Relaxed structures: BaCl2

Films of BaCl2 with (010) faces were cut to different thicknesses. Each has the bulk's composition, and bare surfaces. The in-plane lattice was held at the bulk's, and all atoms relaxed.

The (010) surface of BaCl2 (Pnma), 4.7 Å film, relaxed in PBE (GPAW):
12
Lattice="9.5345 0 0 0 7.9656 0 0 0 15.359" pbc="T T F"
Cl 1.191 3.285 6.211
Cl 5.959 3.285 6.211
Cl 3.576 7.268 6.211
Cl 8.342 7.268 6.211
Ba 3.575 1.992 7.679
Ba 8.343 1.991 7.68
Ba 1.192 5.974 7.679
Ba 5.959 5.974 7.68
Cl 1.192 0.697 9.148
Cl 5.959 0.698 9.148
Cl 3.575 4.68 9.148
Cl 8.343 4.68 9.148

The (010) surface of BaCl2 (Pnma), 7.1 Å film, relaxed in PBE (GPAW):
18
Lattice="9.5345 0 0 0 7.9656 0 0 0 17.718" pbc="T T F"
Cl 1.257 3.324 5.417
Cl 3.511 7.307 5.417
Ba 3.687 2.07 6.561
Ba 1.08 6.053 6.561
Cl 6.384 3.441 6.78
Cl 7.918 7.424 6.78
Cl 1.549 0.517 8.859
Cl 5.12 0.631 8.859
Ba 8.096 1.739 8.859
Cl 3.218 4.5 8.859
Cl 9.182 4.614 8.859
Ba 6.206 5.722 8.859
Cl 6.384 3.441 10.938
Cl 7.918 7.424 10.938
Ba 3.687 2.07 11.157
Ba 1.08 6.053 11.157
Cl 1.257 3.324 12.301
Cl 3.511 7.307 12.301

The (010) surface of BaCl2 (Pnma), 9.4 Å film, relaxed in PBE (GPAW):
24
Lattice="9.5345 0 0 0 7.9656 0 0 0 20.077" pbc="T T F"
Cl 0.9 3.118 5.903
Cl 3.868 7.101 5.903
Cl 6.331 3.667 6.515
Cl 7.97 7.65 6.515
Ba 3.695 2.086 6.747
Ba 1.073 6.069 6.747
Ba 8.5 2.141 8.329
Ba 5.802 6.124 8.329
Cl 1.655 0.474 8.623
Cl 3.112 4.457 8.623
Cl 5.515 1.182 9.008
Cl 8.786 5.164 9.008
Cl 0.748 2.801 11.069
Cl 4.019 6.784 11.069
Cl 6.423 3.508 11.454
Cl 7.879 7.491 11.454
Ba 3.732 1.842 11.748
Ba 1.035 5.824 11.748
Ba 8.462 1.896 13.33
Ba 5.84 5.879 13.33
Cl 1.564 0.316 13.562
Cl 3.203 4.299 13.562
Cl 5.667 0.865 14.174
Cl 8.635 4.848 14.174
